Orthorhombic OsRu3B8 from first principles

The starting structure is that of RuB2 (Pmmn), with 1/4 of the Ru replaced by Os in one ordered arrangement.

Method
We optimised the atoms and lattice with plane-wave LDA, keeping the symmetry. For comparison we relaxed it with the machine-learned potential SevenNet-l3i5 and r2SCAN.

Computing times, on virtual CPUs of a shared Intel Xeon (Granite Rapids) server
Method | k-points | One run
LDA | 7×7×7 | 80 s on 1 CPU
r2SCAN | 7×7×7 | 67 s on 1 CPU
SevenNet-l3i5 | n/a | 1.1 s on 1 CPU
One run is the wall time to compute the 12-atom cell from scratch, at fixed geometry with those k-points, plus any analysis of its bands, orbitals and charges, which differs between methods.

The density of states is a broadened average over interpolated bands, and can be 20% or more from the value at the Fermi level itself.

Structure
{"space_group": "Amm2 (No. 38)", "abc_angstrom": [4.606, 5.67, 8.023], "angles": [90, 90, 90], "sites": [["B", "4c", 0.1952, 0, 0.8183], ["B", "8f", 0.305, 0.2503, 0.1814], ["B", "4c", 0.1956, 0, 0.319], ["Ru", "2a", 0, 0, 0.5762], ["Ru", "4e", 0.5, 0.2511, 0.4241], ["Os", "2a", 0, 0, 0.0755]]}

Properties
Method | Formation energy (eV/atom) | Volume per atom (Å³) | Bulk modulus (GPa) | Density of states within 0.4 eV of E_F (states/eV per atom)
LDA | −0.292 | 8.73 | n/a | 0.24
SevenNet-l3i5 | −0.280 | 9.16 | 258 | n/a
r2SCAN | −0.298 | 9.01 | n/a | 0.21

It has no band gap in LDA, and the states at the Fermi level are mainly Ru d and B p.

Stability
At 0 K, SevenNet-l3i5 finds no imaginary vibration at the zone centre.